Orthorhombic SrCaZn2O4 from first principles

SrCaZn2O4 was modelled from SrZnO2 (Pnma) by replacing 50% of the Sr by Ca in an ordered pattern.

r2SCAN: meta-GGA DFT (VASP), gave the structure
HSE06: hybrid DFT (VASP), at the r2SCAN geometry
PBEsol: plane-wave DFT (VASP), relaxed for itself
MACE-MPA-0: machine-learned potential, relaxed for itself

Computing times, on virtual CPUs of a shared Intel Xeon server
Method | k-points | One run
r2SCAN (VASP) | 5×8×3 | not given
r2SCAN (GPAW) | 5×8×3 | 41 min on 8 CPUs
PBEsol (VASP) | 5×8×3 | not given
TASK (VASP) | 5×8×3 | not given
HSE06 (VASP) | 3×5×2 | not given
DD-r2SCANH (VASP) | 3×5×2 | not given
MACE-MPA-0 | n/a | under 1 s on 1 CPU
One run is the wall time to compute the 16-atom cell from scratch, at fixed geometry with those k-points, plus any analysis of its bands, orbitals and charges, which differs between methods. One run of DD-r2SCANH (VASP) leaves out the run for its permittivity.

The crystal is orthorhombic, Pmn21 (No. 31), with a = 3.267 Å, b = 5.745 Å, c = 11.027 Å. Its sites are O 2a (0, 0.840, 0.2626), 2a (0, 0.323, 0.2451), 2a (0, 0.999, 0.5274), 2a (0, 0.513, 0.9647); Zn 2a (0, 0.082, 0.1209), 2a (0, 0.586, 0.3794); Ca 2a (0, 0.903, 0.8626); Sr 2a (0, 0.407, 0.6372). Sr has 7 O at 2.55 to 2.63 Å; Ca has 7 O at 2.46 to 2.51 Å; Zn has 4 O at 1.95 to 2.11 Å.

At 0 K, MACE-MPA-0 finds no imaginary vibration in a supercell of 32 atoms. Its r2SCAN energy of mixing from SrZnO2 and CaZnO2 in the Pnma structure is +14 meV/atom.

Property | r2SCAN | HSE06 | PBEsol | MACE-MPA-0
Band gap (eV) | 2.77 | 3.84 | 2.15 | n/a
Formation energy (eV/atom) | −2.372 | n/a | −2.201 | −2.242
Volume per atom (Å³) | 12.93 | n/a | 12.67 | 13.40
Bulk modulus (GPa) | n/a | n/a | n/a | 79
Harmonic-mean electron mass (m_e) | 0.348 | n/a | 0.320 | n/a

In r2SCAN the gap is direct; the valence edge is mainly O p and Zn d; the conduction edge is mainly Zn s and O s.